Relaxed structures: Ga5AlN3Sb3

Biaxial strain was applied to Ga5AlN3Sb3 in the (010) plane. Positive strain is tensile. Indices refer to the conventional cell of the ordered crystal (Pm). The atoms and the rest of the lattice relaxed, so that the only stress is the imposed one.

Ga5AlN3Sb3 (Pm), -1% biaxial strain in the (010) plane, relaxed in PBE (VASP):
{"group": "Pm", "cell": {"a": 7.761, "b": 3.266, "c": 10.7, "beta": 97.37}, "sites": [["Al", "1b", 0.5294, 0.5, 0.9689], ["Ga", "1a", 0.3252, 0, 0.7524], ["Ga", "1a", 0.81, 0, 0.3983], ["Ga", "1a", 0.8776, 0, 0.0145], ["Ga", "1b", 0.1949, 0.5, 0.164], ["Ga", "1b", 0.7944, 0.5, 0.7537], ["N", "1a", 0.0723, 0, 0.1326], ["N", "1a", 0.4342, 0, 0.9184], ["N", "1b", 0.7761, 0.5, 0.9408], ["Sb", "1a", 0.5763, 0, 0.596], ["Sb", "1b", 0.0746, 0.5, 0.632], ["Sb", "1b", 0.535, 0.5, 0.2285]]}

Ga5AlN3Sb3 (Pm), +1% biaxial strain in the (010) plane, relaxed in PBE (VASP):
{"group": "Pm", "cell": {"a": 7.918, "b": 3.256, "c": 10.917, "beta": 97.37}, "sites": [["Al", "1b", 0.5339, 0.5, 0.9675], ["Ga", "1a", 0.3248, 0, 0.7568], ["Ga", "1a", 0.7947, 0, 0.4046], ["Ga", "1a", 0.8802, 0, 0.0119], ["Ga", "1b", 0.198, 0.5, 0.1533], ["Ga", "1b", 0.7946, 0.5, 0.7572], ["N", "1a", 0.0774, 0, 0.1214], ["N", "1a", 0.4393, 0, 0.9178], ["N", "1b", 0.7762, 0.5, 0.9416], ["Sb", "1a", 0.5757, 0, 0.6048], ["Sb", "1b", 0.0734, 0.5, 0.64], ["Sb", "1b", 0.5319, 0.5, 0.2232]]}

Ga5AlN3Sb3 (Pm), +2% biaxial strain in the (010) plane, relaxed in PBE (VASP):
{"group": "Pm", "cell": {"a": 7.996, "b": 3.252, "c": 11.025, "beta": 97.37}, "sites": [["Al", "1b", 0.5361, 0.5, 0.9669], ["Ga", "1a", 0.3252, 0, 0.759], ["Ga", "1a", 0.7864, 0, 0.4067], ["Ga", "1a", 0.8813, 0, 0.0105], ["Ga", "1b", 0.199, 0.5, 0.148], ["Ga", "1b", 0.7951, 0.5, 0.759], ["N", "1a", 0.0794, 0, 0.1161], ["N", "1a", 0.4419, 0, 0.9177], ["N", "1b", 0.7763, 0.5, 0.9421], ["Sb", "1a", 0.576, 0, 0.609], ["Sb", "1b", 0.0736, 0.5, 0.6442], ["Sb", "1b", 0.5297, 0.5, 0.2206]]}

Ga5AlN3Sb3 (Pm), +2% biaxial strain in the (010) plane, other dimensions held, relaxed in PBE (VASP):
{"group": "Pm", "cell": {"a": 7.996, "b": 3.262, "c": 11.025, "beta": 97.37}, "sites": [["Al", "1b", 0.5363, 0.5, 0.9669], ["Ga", "1a", 0.3253, 0, 0.7593], ["Ga", "1a", 0.7844, 0, 0.4056], ["Ga", "1a", 0.8813, 0, 0.0103], ["Ga", "1b", 0.1984, 0.5, 0.1481], ["Ga", "1b", 0.7955, 0.5, 0.759], ["N", "1a", 0.0793, 0, 0.1161], ["N", "1a", 0.4428, 0, 0.9179], ["N", "1b", 0.7766, 0.5, 0.9422], ["Sb", "1a", 0.5765, 0, 0.6095], ["Sb", "1b", 0.0744, 0.5, 0.6446], ["Sb", "1b", 0.5292, 0.5, 0.2206]]}
